Relaxed structures: Pt6PdNi

One point defect at a time was put into Pt6PdNi: Pt vacancy (next to 4 Ni and 8 Pt); Pd-on-Pt antisite (next to 4 Pd and 8 Pt). The perfect cell has 32 atoms. Its lattice was held, and the atoms relaxed.

Pt6PdNi (P4/mmm), spin-polarized, relaxed in r2SCAN:
{"group": "P4/mmm", "cell": {"a": 3.899, "c": 7.762}, "sites": [["Ni", "1a", 0, 0, 0], ["Pd", "1b", 0, 0, 0.5], ["Pt", "1c", 0.5, 0.5, 0], ["Pt", "1d", 0.5, 0.5, 0.5], ["Pt", "4i", 0, 0.5, 0.241]]}

Pt6PdNi (P4/mmm), spin-polarized, relaxed in PBEsol:
{"group": "P4/mmm", "cell": {"a": 3.865, "c": 7.732}, "sites": [["Ni", "1a", 0, 0, 0], ["Pd", "1b", 0, 0, 0.5], ["Pt", "1c", 0.5, 0.5, 0], ["Pt", "1d", 0.5, 0.5, 0.5], ["Pt", "4i", 0, 0.5, 0.2421]]}

A neutral Pt vacancy (next to 4 Ni and 8 Pt) in Pt6PdNi (P4/mmm), 32-atom cell, spin-polarized, relaxed in r2SCAN:
{"group": "I4/mmm", "cell": {"a": 7.797, "c": 15.523}, "sites": [["Ni", "8h", 0.244, 0.244, 0.5], ["Pd", "8f", 0.25, 0.25, 0.25], ["Pt", "2a", 0, 0, 0], ["Pt", "4c", 0, 0.5, 0], ["Pt", "4d", 0, 0.5, 0.25], ["Pt", "4e", 0, 0, 0.251], ["Pt", "16n", 0, 0.243, 0.3835], ["Pt", "16n", 0, 0.2519, 0.1206]]}

A neutral Pt vacancy (next to 4 Ni and 8 Pt) in Pt6PdNi (P4/mmm), 32-atom cell, spin-polarized, relaxed in PBEsol:
{"group": "I4/mmm", "cell": {"a": 7.731, "c": 15.464}, "sites": [["Ni", "8h", 0.2459, 0.2459, 0.5], ["Pd", "8f", 0.25, 0.25, 0.25], ["Pt", "2a", 0, 0, 0], ["Pt", "4c", 0, 0.5, 0], ["Pt", "4d", 0, 0.5, 0.25], ["Pt", "4e", 0, 0, 0.2513], ["Pt", "16n", 0, 0.2432, 0.3832], ["Pt", "16n", 0, 0.2519, 0.1211]]}

A neutral Pd-on-Pt antisite (next to 4 Pd and 8 Pt) in Pt6PdNi (P4/mmm), 32-atom cell, spin-polarized, relaxed in r2SCAN (doubtful: the cells may be in different spin or electronic states, so their differences needn't come from the stated change):
{"group": "I4/mmm", "cell": {"a": 7.797, "c": 15.523}, "sites": [["Ni", "8f", 0.25, 0.25, 0.25], ["Pd", "2b", 0, 0, 0.5], ["Pd", "8h", 0.2481, 0.2481, 0.5], ["Pt", "2a", 0, 0, 0], ["Pt", "4c", 0, 0.5, 0], ["Pt", "4d", 0, 0.5, 0.25], ["Pt", "4e", 0, 0, 0.2495], ["Pt", "16n", 0, 0.2496, 0.3697], ["Pt", "16n", 0, 0.2504, 0.1282]]}

A neutral Pd-on-Pt antisite (next to 4 Pd and 8 Pt) in Pt6PdNi (P4/mmm), 32-atom cell, spin-polarized, relaxed in PBEsol:
{"group": "I4/mmm", "cell": {"a": 7.731, "c": 15.464}, "sites": [["Ni", "8f", 0.25, 0.25, 0.25], ["Pd", "2b", 0, 0, 0.5], ["Pd", "8h", 0.2495, 0.2495, 0.5], ["Pt", "2a", 0, 0, 0], ["Pt", "4c", 0, 0.5, 0], ["Pt", "4d", 0, 0.5, 0.25], ["Pt", "4e", 0, 0, 0.2499], ["Pt", "16n", 0, 0.2497, 0.3709], ["Pt", "16n", 0, 0.2503, 0.1288]]}
